Relaxed structures: Li2NiZrO4

A uniaxial stress strained Li2NiZrO4 along [010]. Positive strain is tensile. Indices refer to the conventional cell of the ordered crystal (C2/m). The atoms and the rest of the lattice relaxed, so that the only stress is the imposed one.

Li2NiZrO4 (C2/m), -0.8% uniaxial strain along [010], spin-polarized, relaxed in PBE (VASP):
{"group": "C2/m", "cell": {"a": 10.069, "b": 3.115, "c": 5.186, "beta": 99.57}, "sites": [["Li", "4i", 0.2463, 0, 0.2157], ["Ni", "2b", 0, 0.5, 0], ["O", "4i", 0.1182, 0, 0.8752], ["O", "4i", 0.1185, 0.5, 0.3814], ["Zr", "2c", 0, 0, 0.5]]}

Li2NiZrO4 (C2/m), -1.6% uniaxial strain along [010], spin-polarized, relaxed in PBE (VASP):
{"group": "C2/m", "cell": {"a": 10.07, "b": 3.089, "c": 5.201, "beta": 99.34}, "sites": [["Li", "4i", 0.2456, 0, 0.2148], ["Ni", "2b", 0, 0.5, 0], ["O", "4i", 0.1184, 0, 0.8736], ["O", "4i", 0.1188, 0.5, 0.3796], ["Zr", "2c", 0, 0, 0.5]]}

Li2NiZrO4 (C2/m), -2.4% uniaxial strain along [010], spin-polarized, relaxed in PBE (VASP):
{"group": "C2/m", "cell": {"a": 10.072, "b": 3.064, "c": 5.215, "beta": 99.11}, "sites": [["Li", "4i", 0.245, 0, 0.214], ["Ni", "2b", 0, 0.5, 0], ["O", "4i", 0.1186, 0, 0.8721], ["O", "4i", 0.1191, 0.5, 0.3777], ["Zr", "2c", 0, 0, 0.5]]}

Li2NiZrO4 (C2/m), -2.4% uniaxial strain along [010], other dimensions held, spin-polarized, relaxed in PBE (VASP):
{"group": "C2/m", "cell": {"a": 10.069, "b": 3.064, "c": 5.173, "beta": 99.81}, "sites": [["Li", "4i", 0.2457, 0, 0.2174], ["Ni", "2b", 0, 0.5, 0], ["O", "4i", 0.1189, 0, 0.8757], ["O", "4i", 0.1199, 0.5, 0.3813], ["Zr", "2c", 0, 0, 0.5]]}
